Relaxed structures: Ru4IrCu3Al6

Shear strain was applied to Ru4IrCu3Al6 between [001] and [010]. The strain is the decrease of the right angle between them, in hundredths of a radian. Indices refer to the conventional cell of the ordered crystal (Amm2). Only the atoms relaxed in the strained cells.

Ru4IrCu3Al6 (Amm2), +1.5% shear strain between [001] and [010], relaxed in r2SCAN:
{"group": "Pm", "cell": {"a": 4.124, "b": 3.014, "c": 14.898, "beta": 97.1}, "sites": [["Al", "1a", 0.0077, 0, 0.0049], ["Al", "1a", 0.1395, 0, 0.2842], ["Al", "1a", 0.4391, 0, 0.8621], ["Al", "1a", 0.5721, 0, 0.142], ["Al", "1a", 0.7037, 0, 0.4203], ["Al", "1a", 0.8501, 0, 0.7009], ["Cu", "1b", 0.3673, 0.5, 0.7312], ["Cu", "1b", 0.7734, 0.5, 0.5594], ["Cu", "1b", 0.9327, 0.5, 0.8507], ["Ir", "1a", 0.2876, 0, 0.5868], ["Ru", "1b", 0.0722, 0.5, 0.1417], ["Ru", "1b", 0.2125, 0.5, 0.4383], ["Ru", "1b", 0.5024, 0.5, 0.9922], ["Ru", "1b", 0.6398, 0.5, 0.2854]]}

Ru4IrCu3Al6 (Amm2), +1.5% shear strain between [001] and [010], relaxed in PBEsol:
{"group": "Pm", "cell": {"a": 4.12, "b": 3.003, "c": 14.873, "beta": 97.1}, "sites": [["Al", "1a", 0.0079, 0, 0.0045], ["Al", "1a", 0.1406, 0, 0.2846], ["Al", "1a", 0.4385, 0, 0.8622], ["Al", "1a", 0.5727, 0, 0.1421], ["Al", "1a", 0.7051, 0, 0.4209], ["Al", "1a", 0.8478, 0, 0.7002], ["Cu", "1b", 0.3644, 0.5, 0.7311], ["Cu", "1b", 0.7735, 0.5, 0.5587], ["Cu", "1b", 0.9318, 0.5, 0.8505], ["Ir", "1a", 0.2876, 0, 0.5867], ["Ru", "1b", 0.0729, 0.5, 0.1421], ["Ru", "1b", 0.2133, 0.5, 0.438], ["Ru", "1b", 0.5032, 0.5, 0.9931], ["Ru", "1b", 0.6406, 0.5, 0.2853]]}

Ru4IrCu3Al6 (Amm2), +3% shear strain between [001] and [010], relaxed in r2SCAN:
{"group": "Pm", "cell": {"a": 4.125, "b": 3.014, "c": 14.868, "beta": 96.25}, "sites": [["Al", "1a", 0.0128, 0, 0.0048], ["Al", "1a", 0.1366, 0, 0.2841], ["Al", "1a", 0.4472, 0, 0.862], ["Al", "1a", 0.573, 0, 0.142], ["Al", "1a", 0.6969, 0, 0.4204], ["Al", "1a", 0.8511, 0, 0.7013], ["Cu", "1b", 0.3702, 0.5, 0.7308], ["Cu", "1b", 0.7671, 0.5, 0.5598], ["Cu", "1b", 0.9403, 0.5, 0.8509], ["Ir", "1a", 0.2814, 0, 0.5864], ["Ru", "1b", 0.0733, 0.5, 0.1417], ["Ru", "1b", 0.2052, 0.5, 0.4381], ["Ru", "1b", 0.5085, 0.5, 0.9922], ["Ru", "1b", 0.6365, 0.5, 0.2854]]}

Ru4IrCu3Al6 (Amm2), +3% shear strain between [001] and [010], relaxed in PBEsol:
{"group": "Pm", "cell": {"a": 4.121, "b": 3.003, "c": 14.844, "beta": 96.26}, "sites": [["Al", "1a", 0.0134, 0, 0.0045], ["Al", "1a", 0.1385, 0, 0.2846], ["Al", "1a", 0.446, 0, 0.862], ["Al", "1a", 0.5741, 0, 0.1421], ["Al", "1a", 0.6993, 0, 0.421], ["Al", "1a", 0.8467, 0, 0.7005], ["Cu", "1b", 0.3645, 0.5, 0.7307], ["Cu", "1b", 0.7674, 0.5, 0.5591], ["Cu", "1b", 0.9388, 0.5, 0.8508], ["Ir", "1a", 0.2814, 0, 0.5863], ["Ru", "1b", 0.0746, 0.5, 0.1421], ["Ru", "1b", 0.2071, 0.5, 0.4379], ["Ru", "1b", 0.5098, 0.5, 0.9931], ["Ru", "1b", 0.6383, 0.5, 0.2853]]}

Ru4IrCu3Al6 (Amm2), +4.5% shear strain between [001] and [010], relaxed in r2SCAN:
{"group": "Pm", "cell": {"a": 4.125, "b": 3.014, "c": 14.84, "beta": 95.4}, "sites": [["Al", "1a", 0.0179, 0, 0.0048], ["Al", "1a", 0.133, 0, 0.284], ["Al", "1a", 0.4554, 0, 0.8617], ["Al", "1a", 0.5736, 0, 0.142], ["Al", "1a", 0.6891, 0, 0.4206], ["Al", "1a", 0.8541, 0, 0.7021], ["Cu", "1b", 0.3746, 0.5, 0.73], ["Cu", "1b", 0.7607, 0.5, 0.5608], ["Cu", "1b", 0.9486, 0.5, 0.8511], ["Ir", "1a", 0.2749, 0, 0.5857], ["Ru", "1b", 0.0741, 0.5, 0.1417], ["Ru", "1b", 0.1968, 0.5, 0.4379], ["Ru", "1b", 0.5146, 0.5, 0.9922], ["Ru", "1b", 0.6327, 0.5, 0.2855]]}

Ru4IrCu3Al6 (Amm2), +4.5% shear strain between [001] and [010], relaxed in PBEsol:
{"group": "Pm", "cell": {"a": 4.121, "b": 3.003, "c": 14.815, "beta": 95.41}, "sites": [["Al", "1a", 0.0189, 0, 0.0045], ["Al", "1a", 0.1358, 0, 0.2845], ["Al", "1a", 0.4536, 0, 0.8618], ["Al", "1a", 0.5753, 0, 0.1421], ["Al", "1a", 0.6927, 0, 0.4213], ["Al", "1a", 0.8473, 0, 0.7012], ["Cu", "1b", 0.3663, 0.5, 0.73], ["Cu", "1b", 0.7614, 0.5, 0.5598], ["Cu", "1b", 0.9461, 0.5, 0.851], ["Ir", "1a", 0.2751, 0, 0.5857], ["Ru", "1b", 0.076, 0.5, 0.1421], ["Ru", "1b", 0.1999, 0.5, 0.4376], ["Ru", "1b", 0.5163, 0.5, 0.9931], ["Ru", "1b", 0.6354, 0.5, 0.2854]]}
